Crystal record: BaCdSb2 (P4/nmm)

BaCdSb2 was modelled from BaZnSb2 (P4/nmm) by replacing Zn by Cd.

How was it computed?
The geometry is from r2SCAN (our DFT code, 500 eV cutoff) under symmetry constraints. Values from PBEsol (our DFT code) and the machine-learned potential MACE-MPA-0 follow a separate relaxation.

Computing times, on virtual CPUs of a shared AMD EPYC server
Method | k-points | One run
r2SCAN (our DFT code) | 8×8×3 | 80 s on 1 CPU
r2SCAN (VASP) | 8×8×3 | not given
PBEsol (our DFT code) | 8×8×3 | 60 s on 1 CPU
TM (VASP) | 8×8×3 | not given
HSE06 (VASP) | 8×8×4 | not given
MACE-MPA-0 | n/a | under 1 s on 1 CPU
One run is the wall time to compute the 8-atom cell from scratch, at fixed geometry with those k-points, plus any analysis of its bands, orbitals and charges, which differs between methods. HSE06 (VASP) takes its exact exchange from every second k-point along each axis.

A machine-learned potential finds that this structure, once disturbed, distorts and gains at least 17 meV per atom.

Where are the atoms?
The crystal is tetragonal (P4/nmm). Its primitive cell in POSCAR format:
BaCdSb2
1.0
-4.5753 0 0
0 -4.5753 0
0 0 12.4376
Cd Sb Ba
2 4 2
Direct
0 0 0
0.5 0.5 0
0 0 0.5
0.5 0.5 0.5
0.5 0 0.8518
0 0.5 0.1482
0.5 0 0.2758
0 0.5 0.7242

What does the calculation predict?
Property | Method and value
Formation energy (eV/atom) | r2SCAN gives −0.758, PBEsol gives −0.636, MACE-MPA-0 gives −0.613
Volume per atom (Å³) | r2SCAN gives 32.54, PBEsol gives 30.72, MACE-MPA-0 gives 32.95
Highest TO phonon at Γ (cm⁻¹) | PBEsol gives 155, MACE-MPA-0 gives 146

It has no band gap in r2SCAN.

What is known of its stability?
At 0 K, PBEsol finds it unstable, with imaginary vibration at the zone centre (down to 99i cm⁻¹).